Relaxed structures from a DFT study of interstitial C in AlAs (F-43m)

They can include metastable forms and reference structures, such as a clean host or a free molecule. Learned potentials proposed many of the starting structures, and made any amorphous part.

A periodic cell (Al64As64C, atomic moments summing to 1 μB), relaxed in r2SCAN:
129
Lattice="-11.3574 0 11.3574 0 11.3574 11.3574 -11.3574 11.3574 0" pbc="T T T"
Al -8.515 8.518 0.002
Al -0.016 2.832 2.841
Al -8.518 5.679 2.842
Al -11.351 8.519 2.841
Al -5.681 8.518 2.841
Al -8.523 11.357 2.839
Al -2.879 5.667 2.86
As -4.302 4.256 4.289
As -7.1 7.1 4.263
As -9.938 9.943 4.264
As -12.798 12.774 4.256
Al -2.854 2.838 5.68
Al -8.499 2.88 5.725
Al -5.711 5.687 5.721
Al -8.524 8.509 5.674
Al -11.372 11.358 5.673
Al -8.519 14.194 5.673
As -4.158 7.088 7.023
As -10.011 7.135 7.05
As -7.105 9.94 7.094
As -12.829 9.96 7.072
As -15.652 12.8 7.098
As -9.933 12.769 7.086
As -12.758 15.602 7.083
As -7.167 4.371 7.216
Al -5.441 8.665 8.345
Al -8.519 0.003 8.519
Al -5.707 2.873 8.525
Al -11.408 8.546 8.492
Al -14.227 11.373 8.511
Al -8.524 11.36 8.525
Al -11.345 14.188 8.512
Al -5.681 14.196 8.516
Al -14.155 17.026 8.51
Al -8.746 5.787 8.643
As -6.369 6.969 9.775
As -12.783 7.098 9.939
As -15.623 9.939 9.937
As -10.009 9.987 9.903
As -4.192 9.991 9.95
As -18.457 12.781 9.94
As -12.765 12.761 9.921
As -7.099 12.774 9.935
As -15.512 15.535 9.928
As -9.935 15.616 9.933
As -12.76 18.456 9.935
As -10.027 4.202 9.973
C -8.209 7.094 9.996
Al -8.528 2.836 11.347
Al -8.741 8.429 11.284
Al -11.415 5.647 11.389
Al -14.2 8.519 11.359
Al -5.715 11.322 11.352
Al -22.71 11.36 11.359
Al -17.037 11.358 11.357
Al -11.373 11.369 11.362
Al -14.139 14.148 11.372
Al -8.52 14.193 11.356
Al -2.876 14.176 11.364
Al -11.35 17.029 11.361
Al -5.686 17.033 11.362
Al -14.167 19.875 11.357
Al -16.8 16.886 11.477
As -7.165 9.834 12.675
As -12.836 4.231 12.805
As -15.624 7.099 12.778
As -10.027 7.066 12.833
As -18.456 9.941 12.779
As -12.788 9.945 12.783
As -21.296 12.782 12.782
As -15.617 12.779 12.779
As -9.93 12.77 12.777
As -4.3 12.752 12.777
As -18.463 15.634 12.757
As -12.755 15.606 12.79
As -7.105 15.613 12.779
As -15.547 18.469 12.83
As -9.936 18.456 12.776
As -12.768 21.302 12.783
Al -8.528 5.689 14.194
Al -11.384 8.522 14.218
Al -5.715 8.511 14.164
Al -8.504 11.318 14.16
Al -14.204 11.36 14.201
Al -2.856 11.352 14.191
Al -17.045 14.203 14.185
Al -11.335 14.188 14.211
Al -5.695 14.187 14.207
Al -14.16 17.024 14.226
As -12.775 7.081 15.605
As -15.619 9.938 15.618
As -9.934 9.939 15.609
As -18.454 12.782 15.607
As -12.778 12.78 15.617
As -7.123 12.777 15.62
As -21.291 15.606 15.604
As -15.621 15.616 15.61
As -9.927 15.619 15.629
As -18.459 18.453 15.614
As -12.777 18.47 15.623
As -15.653 21.293 15.59
Al -14.144 8.529 16.993
Al -8.522 8.517 17.033
Al -17.04 11.363 17.029
Al -11.338 11.37 17.028
Al -5.692 11.362 17.029
Al -14.205 14.196 17.032
Al -22.703 17.029 17.026
Al -17.039 17.034 17.034
Al -11.377 17.031 17.02
Al -14.23 19.88 17.018
As -12.757 9.95 18.444
As -15.619 12.776 18.454
As -9.932 12.789 18.459
As -18.458 15.614 18.452
As -12.789 15.615 18.45
As -21.295 18.453 18.453
As -15.625 18.455 18.454
As -18.463 21.297 18.453
Al -11.348 8.524 19.869
Al -14.162 11.384 19.863
Al -11.388 14.174 19.87
Al -19.873 17.036 19.874
Al -14.202 17.035 19.876
Al -17.043 19.878 19.872
As -12.784 12.78 21.308
As -15.626 15.616 21.295
As -18.456 18.456 21.295
As -21.291 21.297 21.298

A periodic cell (Al64As64C, charge -2), relaxed in r2SCAN:
129
Lattice="-11.3574 0 11.3574 0 11.3574 11.3574 -11.3574 11.3574 0" pbc="T T T"
Al -2.919 2.931 0.039
Al -0.303 0.392 0.3
Al -5.745 8.548 2.805
Al -5.723 2.863 2.873
Al -0.035 2.932 2.923
Al -2.872 5.725 2.876
Al -2.976 0.059 2.979
As -7.123 7.097 4.249
As -9.957 9.948 4.23
As -4.284 4.28 4.287
As -12.814 12.821 4.305
Al -2.87 2.865 5.726
Al -5.699 5.707 5.701
Al -8.529 8.534 5.656
Al -11.368 11.363 5.664
Al -11.361 17.046 5.706
Al -2.799 8.547 5.753
As -7.116 4.263 7.118
As -9.945 7.114 7.087
As -4.247 7.097 7.126
As -12.784 9.943 7.092
As -7.093 9.937 7.093
As -15.651 12.786 7.127
As -9.935 12.769 7.09
As -12.787 15.621 7.12
Al -11.351 2.854 8.528
Al -8.523 5.702 8.523
Al -11.362 8.524 8.514
Al -5.657 8.534 8.53
Al -14.212 11.355 8.521
Al -8.511 11.354 8.512
Al -11.351 14.195 8.518
Al -17.113 14.155 8.563
Al -14.183 17.026 8.572
As -9.946 4.292 9.947
As -12.789 7.109 9.938
As -7.088 7.113 9.945
As -15.636 9.934 9.929
As -9.938 9.941 9.939
As -18.561 12.698 9.934
As -12.781 12.774 9.938
As -7.089 12.769 9.938
As -15.649 15.585 9.944
As -9.923 15.61 9.924
As -12.697 18.463 9.875
As -4.232 9.948 9.959
As -10.879 21.11 10.898
Al -14.067 19.918 11.33
Al -8.526 2.854 11.353
Al -11.37 5.7 11.372
Al -14.216 8.527 11.359
Al -8.514 8.524 11.364
Al -17.075 11.354 11.357
Al -11.361 11.358 11.363
Al -5.665 11.362 11.371
Al -14.205 14.192 11.367
Al -8.517 14.195 11.353
Al -17.013 17.048 11.369
Al -11.35 17.042 11.352
Al -5.7 17.044 11.363
As -18.546 9.918 12.682
As -15.563 18.483 12.739
As -9.867 18.455 12.698
As -12.809 4.314 12.812
As -15.643 7.12 12.786
As -9.938 7.11 12.792
As -12.785 9.94 12.784
As -7.093 9.942 12.787
As -15.622 12.758 12.774
As -9.936 12.774 12.783
As -4.303 12.819 12.815
As -18.443 15.62 12.769
As -12.769 15.605 12.773
As -7.115 15.618 12.788
As -21.306 12.942 12.889
As -12.963 21.396 12.963
Al -19.906 11.349 14.146
Al -11.322 19.918 14.058
Al -11.359 8.529 14.217
Al -14.21 11.35 14.214
Al -8.521 11.354 14.216
Al -17.03 14.19 14.191
Al -11.364 14.19 14.209
Al -19.869 17.027 14.195
Al -14.179 17.046 14.181
Al -8.566 17.022 14.186
Al -17.01 19.862 14.176
As -12.783 7.121 15.647
As -15.62 9.915 15.626
As -9.93 9.932 15.64
As -18.458 12.756 15.589
As -12.77 12.757 15.628
As -15.596 15.611 15.597
As -18.428 18.436 15.587
As -12.736 18.485 15.56
As -7.125 12.784 15.652
As -9.941 15.584 15.652
As -21.289 15.654 15.66
As -15.682 21.283 15.684
Al -17.028 11.359 17.029
Al -19.864 14.177 17.02
Al -14.19 14.19 17.032
Al -17.018 17.016 17.02
Al -11.368 17.049 17.012
Al -19.847 19.836 17.032
Al -14.173 19.861 17.009
Al -11.354 11.353 17.082
Al -8.56 14.153 17.116
Al -17.075 22.706 17.078
As -18.43 15.581 18.431
As -12.766 15.62 18.443
As -21.271 18.42 18.43
As -15.584 18.435 18.427
As -18.443 21.259 18.446
As -15.589 12.756 18.459
As -12.679 9.918 18.555
As -9.931 12.697 18.567
Al -19.843 17.017 19.844
Al -17.027 19.835 19.848
Al -14.148 11.349 19.908
Al -17.019 14.178 19.867
Al -14.192 17.026 19.87
Al -22.369 20 19.992
Al -19.978 22.403 19.984
C -20.802 20.888 20.812
As -12.891 12.942 21.305
As -15.655 15.651 21.291
As -18.422 18.416 21.271
Al -19.977 19.996 22.373

A periodic cell (Al64As64C, charge -1, atomic moments summing to 0.5 μB), relaxed in r2SCAN:
129
Lattice="-11.3574 0 11.3574 0 11.3574 11.3574 -11.3574 11.3574 0" pbc="T T T"
Al -2.913 2.906 0.037
Al -0.285 0.422 0.41
Al -8.527 11.338 2.817
Al -5.74 2.874 2.865
Al -0.037 2.931 2.933
Al -2.873 5.713 2.863
Al -2.988 0.061 2.98
As -7.128 7.111 4.241
As -9.955 9.947 4.248
As -4.29 4.279 4.275
As -12.817 12.814 4.304
Al -2.881 2.859 5.717
Al -5.709 5.7 5.686
Al -0.016 5.675 5.686
Al -8.53 8.529 5.671
Al -2.81 8.531 5.734
Al -11.371 11.365 5.673
Al -8.507 14.166 5.659
As -7.121 4.257 7.107
As -9.944 7.104 7.096
As -4.263 7.092 7.111
As -12.786 9.941 7.094
As -7.093 9.934 7.096
As -15.654 12.778 7.124
As -9.935 12.769 7.093
As -12.792 15.613 7.108
Al -11.344 2.827 8.537
Al -8.524 5.688 8.523
Al -11.362 8.522 8.514
Al -5.666 8.522 8.528
Al -8.513 11.349 8.514
Al -2.782 11.319 8.549
Al -14.213 11.352 8.52
Al -11.356 14.192 8.514
Al -5.649 14.16 8.511
Al -14.203 17.015 8.543
Al -5.757 2.795 8.55
As -9.946 4.276 9.949
As -12.781 7.099 9.935
As -7.095 7.103 9.943
As -15.635 9.928 9.928
As -9.942 9.94 9.938
As -18.56 12.691 9.931
As -12.782 12.772 9.933
As -7.091 12.767 9.935
As -15.652 15.581 9.937
As -9.93 15.614 9.921
As -12.72 18.451 9.853
As -4.239 9.935 9.957
As -10.966 21.173 10.76
Al -8.521 14.194 11.345
Al -11.369 17.049 11.332
Al -14.09 19.9 11.328
Al -8.515 2.852 11.351
Al -11.368 5.688 11.371
Al -14.207 8.521 11.351
Al -8.517 8.52 11.357
Al -17.068 11.352 11.353
Al -11.364 11.356 11.36
Al -5.67 11.358 11.367
Al -14.203 14.19 11.358
Al -17.017 17.043 11.361
Al -5.694 17.04 11.362
As -18.552 9.914 12.67
As -15.566 18.472 12.74
As -9.928 18.541 12.663
As -12.807 4.297 12.805
As -15.64 7.119 12.776
As -9.933 7.099 12.782
As -12.781 9.931 12.78
As -7.095 9.936 12.779
As -15.618 12.755 12.767
As -9.936 12.774 12.775
As -4.316 12.82 12.814
As -18.436 15.614 12.769
As -12.767 15.609 12.765
As -7.138 15.64 12.778
As -21.262 12.95 12.93
As -12.968 21.386 12.967
Al -11.369 19.916 14.141
Al -17.099 8.544 14.153
Al -11.355 8.517 14.205
Al -14.202 11.347 14.205
Al -8.524 11.35 14.204
Al -17.026 14.18 14.188
Al -11.361 14.19 14.198
Al -19.867 17.022 14.188
Al -14.184 17.033 14.18
Al -8.576 17.083 14.157
Al -17.01 19.862 14.169
As -12.787 7.113 15.632
As -15.618 9.913 15.612
As -9.929 9.924 15.627
As -18.441 12.746 15.599
As -12.762 12.753 15.621
As -7.132 12.782 15.641
As -15.591 15.596 15.597
As -9.942 15.611 15.619
As -18.415 18.425 15.576
As -12.754 18.46 15.586
As -21.282 15.648 15.656
As -15.688 21.28 15.686
Al -17.014 11.347 17.036
Al -14.18 14.178 17.032
Al -17.012 17.006 17.014
Al -11.362 17.035 17.027
Al -19.835 19.831 17.002
Al -14.181 19.865 17.019
Al -11.352 11.34 17.072
Al -5.729 11.352 17.075
Al -8.562 14.162 17.092
As -18.413 15.557 18.423
As -21.239 18.384 18.388
As -15.581 18.423 18.426
As -18.456 21.252 18.445
As -12.674 9.887 18.536
As -15.569 12.741 18.464
As -12.759 15.599 18.455
As -9.924 12.688 18.553
Al -19.837 16.981 19.826
Al -17.012 19.838 19.831
Al -14.184 17.019 19.871
Al -22.376 19.898 19.922
Al -19.973 22.408 19.987
C -20.875 20.901 20.839
As -18.413 18.399 21.235
As -12.861 12.886 21.327
As -15.646 15.641 21.29
Al -19.929 19.957 22.349

A periodic cell (Al64As64C, charge +1, atomic moments summing to 0.5 μB), relaxed in r2SCAN:
129
Lattice="-11.3574 0 11.3574 0 11.3574 11.3574 -11.3574 11.3574 0" pbc="T T T"
Al -0.206 0.094 0.117
Al -0.219 2.769 2.737
Al -8.515 5.67 2.844
Al -2.854 5.691 2.856
Al -5.605 8.451 2.867
Al -8.237 11.1 3.023
As -4.263 4.259 4.263
As -7.09 7.088 4.263
As -9.947 9.919 4.268
As -12.838 12.745 4.292
Al -5.702 0.005 5.695
Al -8.515 2.844 5.68
Al -2.849 2.847 5.69
Al -11.352 5.675 5.687
Al -5.672 5.674 5.687
Al -8.507 8.497 5.69
Al -2.809 8.504 5.698
Al -5.634 11.326 5.711
Al -11.358 11.37 5.685
Al -8.565 14.202 5.653
As -7.094 4.261 7.104
As -9.928 7.093 7.103
As -4.252 7.098 7.101
As -12.768 9.93 7.085
As -7.099 9.936 7.098
As -15.601 12.77 7.088
As -9.938 12.778 7.096
As -12.764 15.616 7.087
Al -8.541 0.003 8.536
Al -5.617 2.86 8.477
Al -8.509 5.683 8.518
Al -11.352 8.516 8.511
Al -5.674 8.515 8.515
Al -2.854 11.341 8.51
Al -14.178 11.356 8.507
Al -8.521 11.356 8.517
Al -11.356 14.2 8.518
Al -5.714 14.199 8.499
Al -14.165 17.049 8.507
As -9.94 4.256 9.945
As -12.769 7.092 9.922
As -7.093 7.102 9.938
As -15.588 9.92 9.92
As -9.937 9.934 9.931
As -4.266 9.937 9.938
As -18.357 12.745 9.877
As -12.769 12.775 9.933
As -7.107 12.776 9.934
As -15.585 15.632 9.929
As -9.935 15.618 9.936
As -12.767 18.468 9.948
Al -8.228 3.04 11.17
Al -5.619 5.727 11.338
Al -2.853 8.508 11.35
Al -2.901 14.229 11.33
Al -11.356 5.696 11.365
Al -14.176 8.508 11.355
Al -8.516 8.521 11.355
Al -16.961 11.344 11.355
Al -11.35 11.356 11.354
Al -5.685 11.36 11.356
Al -14.175 14.203 11.351
Al -8.522 14.196 11.358
Al -11.354 17.033 11.357
Al -5.704 17.046 11.355
Al -8.54 19.878 11.356
As -12.852 4.317 12.73
As -18.337 9.836 12.744
As -15.596 7.079 12.76
As -9.935 7.104 12.775
As -12.768 9.936 12.774
As -7.103 9.94 12.773
As -20.46 12.725 12.756
C -22.26 12.812 12.786
As -15.583 12.775 12.78
As -9.938 12.776 12.777
As -4.266 12.779 12.775
As -12.767 15.617 12.781
As -7.101 15.616 12.779
As -18.357 15.692 12.817
As -9.932 18.449 12.78
As -15.601 18.47 12.793
As -12.843 21.251 12.826
Al -8.55 5.67 14.202
Al -11.354 8.52 14.2
Al -5.702 8.509 14.196
Al -14.172 11.348 14.207
Al -2.898 11.334 14.226
Al -8.519 11.358 14.198
Al -16.966 14.201 14.2
Al -11.35 14.193 14.199
Al -5.682 14.196 14.198
Al -14.18 17.04 14.198
Al -11.36 19.851 14.19
As -21.358 15.521 15.504
As -12.767 7.094 15.613
As -15.585 9.923 15.629
As -9.935 9.939 15.619
As -12.768 12.778 15.625
As -7.104 12.783 15.62
As -15.593 15.63 15.633
As -9.939 15.619 15.621
As -18.478 18.444 15.617
As -12.771 18.456 15.631
As -15.665 21.275 15.642
As -18.389 12.805 15.657
Al -11.352 11.354 17.04
Al -14.18 14.196 17.044
Al -22.702 17.007 17.002
Al -17.049 17.036 17.034
Al -19.884 19.872 17.045
Al -14.207 19.872 17.037
As -18.488 15.615 18.426
As -12.764 9.944 18.471
As -15.614 12.79 18.461
As -9.93 12.778 18.457
As -12.772 15.622 18.468
As -21.313 18.467 18.463
As -15.633 18.457 18.453
As -18.478 21.299 18.475
Al -11.351 14.186 19.865
Al -19.887 17.041 19.866
Al -14.21 17.04 19.87
Al -22.701 19.921 19.928
Al -17.046 19.877 19.875
As -12.837 12.82 21.26
As -15.669 15.639 21.263
As -18.477 18.469 21.289
As -21.334 21.414 21.42

A periodic cell (Al64As64C, charge +2), relaxed in r2SCAN:
129
Lattice="-11.3574 0 11.3574 0 11.3574 11.3574 -11.3574 11.3574 0" pbc="T T T"
Al -2.838 2.844 0.014
Al -5.681 2.845 2.867
Al -2.845 5.679 2.852
Al -14.193 11.359 2.874
Al -11.364 14.199 2.85
As -7.064 7.033 4.183
As -9.994 9.984 4.195
As -4.26 4.271 4.281
As -12.763 12.779 4.283
Al -8.809 8.218 5.371
Al -5.675 5.667 5.716
Al -2.835 8.514 5.714
Al -17.038 11.354 5.685
Al -11.366 11.372 5.731
Al -14.194 14.201 5.695
Al -8.534 14.201 5.727
Al -11.366 17.031 5.694
As -7.061 9.918 6.192
As -7.103 4.245 7.096
As -9.971 7.064 7.125
As -4.362 7.198 7.133
As -12.789 9.934 7.1
As -15.619 12.779 7.097
As -12.783 15.62 7.118
As -9.844 12.683 7.154
C -7.122 9.938 7.962
Al -8.512 5.639 8.521
Al -2.877 5.708 8.514
Al -11.392 8.525 8.525
Al -14.207 11.359 8.519
Al -17.036 14.188 8.518
Al -11.333 14.166 8.515
Al -8.525 17.041 8.517
Al -11.355 19.87 8.516
Al -5.763 8.585 8.692
Al -8.452 11.273 8.706
As -9.955 4.26 9.939
As -12.779 7.086 9.941
As -15.617 9.932 9.931
As -18.464 12.778 9.929
As -12.772 12.768 9.927
As -15.625 15.62 9.928
As -9.934 15.608 9.927
As -12.786 18.459 9.926
As -7.154 7.065 9.989
As -9.969 9.883 9.992
As -4.236 9.992 9.983
As -7.046 12.799 9.985
Al -8.521 2.84 11.339
Al -14.196 8.519 11.346
Al -17.032 11.363 11.329
Al -14.184 14.205 11.331
Al -11.374 17.017 11.33
Al -11.365 5.675 11.372
Al -8.546 8.491 11.426
Al -11.368 11.365 11.364
Al -5.657 11.381 11.428
Al -8.536 14.199 11.361
Al -17.018 17.024 11.367
Al -14.192 19.848 11.364
As -18.461 9.936 12.739
As -15.612 12.784 12.749
As -9.948 18.446 12.746
As -12.783 4.262 12.793
As -15.609 7.085 12.76
As -9.965 7.074 12.825
As -12.766 9.926 12.763
As -7.1 9.936 12.785
As -21.315 12.794 12.757
As -9.935 12.769 12.776
As -4.236 12.801 12.824
As -18.48 15.63 12.766
As -12.778 15.613 12.772
As -7.085 15.6 12.764
As -15.62 18.456 12.783
As -12.792 21.317 12.768
Al -17.04 8.518 14.12
Al -19.879 11.359 14.112
Al -14.143 11.386 14.132
Al -17.003 14.245 14.138
Al -8.557 16.979 14.134
Al -11.407 19.831 14.14
Al -11.372 8.519 14.223
Al -8.519 11.354 14.204
Al -11.357 14.191 14.183
Al -19.881 17.027 14.229
Al -14.196 17.03 14.187
Al -17.039 19.874 14.206
As -15.552 9.902 15.535
As -18.504 12.835 15.546
As -12.795 7.096 15.638
As -9.938 9.937 15.619
As -12.772 12.777 15.613
As -7.1 12.773 15.621
As -21.302 15.6 15.64
As -15.616 15.62 15.616
As -9.942 15.607 15.614
As -18.457 18.456 15.622
As -12.783 18.45 15.618
As -15.619 21.291 15.623
Al -16.734 11.654 16.712
Al -11.349 11.357 17.031
Al -14.17 14.219 17.021
Al -8.521 14.182 17.033
Al -17.036 17.043 17.035
Al -11.383 17.004 17.023
Al -19.877 19.875 17.04
Al -14.206 19.872 17.037
As -12.769 9.94 18.453
As -15.587 12.807 18.481
As -9.943 12.778 18.455
As -18.457 15.626 18.455
As -12.778 15.615 18.457
As -21.299 18.456 18.454
As -15.613 18.45 18.456
As -18.457 21.294 18.456
Al -14.163 11.349 19.875
Al -8.52 11.353 19.866
Al -17.048 14.228 19.878
Al -11.357 14.193 19.869
Al -14.199 17.034 19.873
Al -17.037 19.874 19.867
As -12.782 12.791 21.296
As -15.609 15.614 21.297
As -18.455 18.452 21.285
As -21.302 21.299 21.286
Al -11.361 11.358 22.696
Al -17.041 17.033 22.7
Al -19.886 19.866 22.683

A periodic cell (Al27As27C, charge +2), relaxed in r2SCAN:
55
Lattice="-8.5181 0 8.5181 0 8.5181 8.5181 -8.5181 8.5181 0" pbc="T T T"
Al -2.897 5.687 2.856
Al -0.37 3.158 3.142
As -4.29 4.235 4.236
As -7.121 7.089 4.189
As -9.99 9.908 4.292
Al -5.695 5.647 5.645
Al -2.89 2.856 5.691
Al -8.497 8.497 5.657
Al -2.819 8.477 5.74
Al -5.707 11.325 5.738
Al -0.116 5.809 5.836
As -9.912 7.047 7.034
As -12.752 9.829 7.013
As -7.124 4.192 7.07
As -4.31 7.09 7.083
As -7.134 9.915 7.109
As -9.977 12.763 7.135
Al -14.312 11.07 8.349
Al -8.502 5.656 8.479
Al -2.804 5.763 8.48
Al -11.316 8.462 8.454
Al -5.707 8.504 8.519
Al -8.538 11.336 8.533
Al -2.865 11.305 8.504
Al -5.692 14.125 8.475
Al -16.769 8.675 8.694
C -15.327 9.723 9.731
As -12.755 7.037 9.834
As -12.874 12.696 9.847
As -10 4.296 9.882
As -7.14 7.088 9.916
As -9.97 9.9 9.905
As -4.285 9.919 9.922
As -7.113 12.756 9.924
As -9.861 15.693 9.929
As -14.71 11.003 10.962
Al -14.327 8.369 11.07
Al -5.715 5.708 11.33
Al -8.546 8.51 11.341
Al -2.857 8.508 11.316
Al -11.372 11.331 11.312
Al -5.708 11.326 11.336
Al -8.55 14.16 11.33
As -12.873 9.893 12.705
As -7.118 9.907 12.75
As -9.967 12.737 12.732
As -12.762 15.573 12.726
As -9.977 7.106 12.769
As -15.673 12.877 12.915
Al -5.69 8.456 14.117
Al -8.552 11.322 14.152
Al -11.358 14.155 14.154
As -12.764 12.745 15.589
As -9.876 9.921 15.678
As -15.585 15.661 15.668

A periodic cell (Al27As27C, charge +2), relaxed in r2SCAN:
55
Lattice="-8.5181 0 8.5181 0 8.5181 8.5181 -8.5181 8.5181 0" pbc="T T T"
Al -0.021 2.746 2.746
Al -5.671 2.862 2.857
Al -8.504 5.659 2.856
Al -5.561 8.404 2.851
As -7.09 7.095 4.232
As -9.925 9.891 4.214
As -4.218 4.26 4.258
Al -5.684 5.646 5.648
Al -2.969 8.477 5.592
Al -11.24 11.408 5.636
Al -8.494 2.852 5.657
Al -11.348 5.686 5.686
Al -8.502 8.506 5.665
Al -14.055 8.644 5.678
Al -5.751 11.373 5.667
As -7.085 4.229 7.099
As -9.903 7.081 7.08
As -4.315 7.086 7.09
As -7.121 9.944 7.091
As -12.598 9.972 7.082
As -9.908 12.829 7.144
Al -14.064 11.366 8.4
Al -2.987 5.584 8.496
Al -8.496 5.668 8.505
C -16.163 8.502 8.525
Al -11.242 8.522 8.527
Al -5.722 8.518 8.512
Al -1.016 8.485 8.545
Al -8.493 11.374 8.531
Al -2.968 11.438 8.534
Al -14.069 5.674 8.633
As -15.454 9.793 9.745
As -9.92 4.227 9.894
As -7.114 7.098 9.937
As -4.305 9.941 9.934
As -7.08 12.811 9.941
As -12.62 7.086 9.965
As -9.889 9.966 9.966
As -12.852 12.724 9.988
As -10.243 15.429 10.123
Al -11.256 5.637 11.399
Al -5.747 5.668 11.371
Al -8.488 8.531 11.371
Al -2.992 8.526 11.444
Al -11.342 11.351 11.354
As -12.844 9.987 12.736
As -9.91 7.139 12.812
As -7.073 9.941 12.805
As -15.699 12.777 12.771
As -9.943 12.774 12.784
As -12.854 15.575 12.833
Al -17.025 14.296 14.291
As -10.197 10.089 15.456
As -12.846 12.823 15.571
As -15.398 15.806 15.771

A periodic cell (Al27As27C, charge -2), relaxed in r2SCAN:
55
Lattice="-8.5181 0 8.5181 0 8.5181 8.5181 -8.5181 8.5181 0" pbc="T T T"
Al -5.684 5.668 0.015
Al -8.464 5.713 2.836
Al -2.885 5.673 2.874
Al -8.586 11.273 2.911
Al -5.654 8.634 3.174
As -4.29 4.22 4.308
As -7.13 7.047 4.331
As -10.004 9.828 4.33
Al -0.092 5.685 5.65
Al -8.487 2.796 5.725
Al -5.696 10.995 5.681
Al -11.397 11.297 5.732
Al -5.73 5.61 5.761
Al -8.582 8.402 5.772
As -4.313 7.176 7.019
As -9.938 12.754 7.077
As -7.057 4.136 7.227
As -9.967 6.963 7.205
As -7.16 9.799 7.211
As -12.783 9.857 7.171
Al -2.745 5.872 8.297
Al -0.066 8.557 8.493
Al -8.495 11.332 8.502
Al -2.885 11.314 8.522
Al -8.489 5.579 8.631
Al -5.742 8.363 8.633
Al -11.367 8.451 8.601
Al -14.091 11.263 8.753
As -12.572 12.985 9.621
As -9.807 9.852 9.899
As -9.924 15.629 9.926
As -10.005 4.19 10.002
As -15.681 9.857 10.01
As -4.287 9.862 9.971
As -7.09 12.75 9.951
As -6.999 6.85 10.136
As -12.859 7.145 10.059
Al -10.955 11.669 11.004
Al -8.467 8.402 11.389
Al -5.686 11.305 11.387
Al -11.405 16.929 11.395
Al -13.995 13.658 11.522
As -13.044 11.068 11.725
As -10.078 7.196 12.803
As -7.075 9.87 12.818
As -9.788 12.819 12.796
As -12.792 15.449 12.807
As -15.72 12.637 12.929
C -13.26 9.653 13.127
Al -11.756 8.748 13.999
Al -11.354 14.072 14.235
Al -14.182 16.934 14.23
As -10.062 9.922 15.515
As -12.862 12.662 15.59
As -15.676 15.59 15.632

A periodic cell (Al27As27C, charge +1, atomic moments summing to 0.5 μB), relaxed in r2SCAN:
55
Lattice="-8.5181 0 8.5181 0 8.5181 8.5181 -8.5181 8.5181 0" pbc="T T T"
Al -5.618 5.651 0.146
Al -8.556 8.609 0.147
Al -5.705 8.514 2.94
Al -2.819 5.643 2.966
Al -8.584 11.41 2.97
As -4.323 4.219 4.297
As -7.149 7.08 4.302
As -10.013 9.903 4.296
Al -2.994 2.714 5.705
Al -5.723 5.662 5.711
Al -8.566 8.502 5.71
Al -2.849 8.531 5.724
Al -5.695 11.375 5.721
C -14.219 8.41 6.665
As -7.127 4.229 7.127
As -9.993 7.091 7.125
As -4.285 7.091 7.098
As -7.138 9.944 7.096
As -9.994 12.751 7.064
As -12.984 9.755 7.323
Al -11.357 2.865 8.523
Al -8.57 5.648 8.521
Al -2.872 5.655 8.494
Al -5.708 8.518 8.49
Al -8.57 11.352 8.496
Al -11.383 8.423 8.633
Al -14.317 11.34 8.633
As -7.137 7.092 9.897
As -10.011 9.957 9.909
As -4.282 9.951 9.896
As -12.788 12.727 9.902
As -7.172 12.799 9.906
As -9.937 15.576 9.897
As -9.965 4.266 9.991
As -12.771 7.067 10.103
As -15.677 9.975 10.117
Al -5.732 5.605 11.249
Al -2.793 8.535 11.231
Al -8.611 8.496 11.264
Al -5.695 11.424 11.251
Al -11.395 11.346 11.384
Al -8.551 14.191 11.383
As -7.248 10.074 12.538
As -12.639 15.468 12.496
As -9.916 7.134 12.837
As -12.791 9.955 12.836
As -15.612 12.838 12.841
As -9.962 12.759 12.798
Al -5.679 8.498 13.318
Al -8.537 11.349 14.22
Al -11.38 14.193 14.213
Al -16.977 14.292 14.285
As -12.797 12.814 15.647
As -9.93 9.944 15.653
As -15.523 15.737 15.936

A periodic cell (Al27As27C, atomic moments summing to 1 μB), relaxed in r2SCAN:
55
Lattice="-8.5181 0 8.5181 0 8.5181 8.5181 -8.5181 8.5181 0" pbc="T T T"
Al -0.209 0.128 0.096
Al -0.21 2.77 2.745
Al -5.672 2.855 2.816
Al -5.476 8.378 2.941
As -4.261 4.274 4.25
As -7.106 7.117 4.228
As -10 9.914 4.265
Al -2.798 2.864 5.644
Al -5.713 0.019 5.701
Al -5.687 5.691 5.658
Al -8.525 8.539 5.657
As -12.677 9.932 7.011
As -7.097 4.267 7.078
As -9.926 7.094 7.061
As -4.265 7.106 7.082
As -7.107 9.953 7.075
As -9.91 12.808 7.068
Al -5.439 2.975 8.336
Al -8.516 5.69 8.501
Al -2.819 5.694 8.489
Al -11.318 8.515 8.498
Al -5.679 8.537 8.496
Al -8.514 11.378 8.499
As -14.896 9.786 9.716
As -9.992 4.316 9.872
As -12.695 7.041 9.913
As -7.099 7.116 9.908
C -16.729 9.988 9.944
As -9.924 9.952 9.919
As -4.256 9.959 9.909
As -12.72 12.834 9.938
As -7.097 12.8 9.92
As -10.005 15.6 9.953
Al -5.722 5.658 11.332
Al -8.51 8.529 11.342
Al -11.332 11.367 11.342
Al -8.528 14.208 11.325
Al -11.33 5.665 11.362
Al -2.901 8.502 11.366
As -15.698 12.715 12.666
As -9.925 7.112 12.763
As -12.739 9.968 12.802
As -7.091 9.959 12.756
As -9.933 12.805 12.765
As -12.853 15.608 12.778
Al -14.248 11.378 14.144
Al -8.478 5.699 14.177
Al -11.35 8.505 14.187
Al -8.517 11.366 14.168
Al -11.384 14.211 14.171
As -10.001 10 15.543
As -12.852 12.825 15.565
As -15.696 15.725 15.682
Al -11.412 11.411 16.979
Al -14.236 14.25 17.015
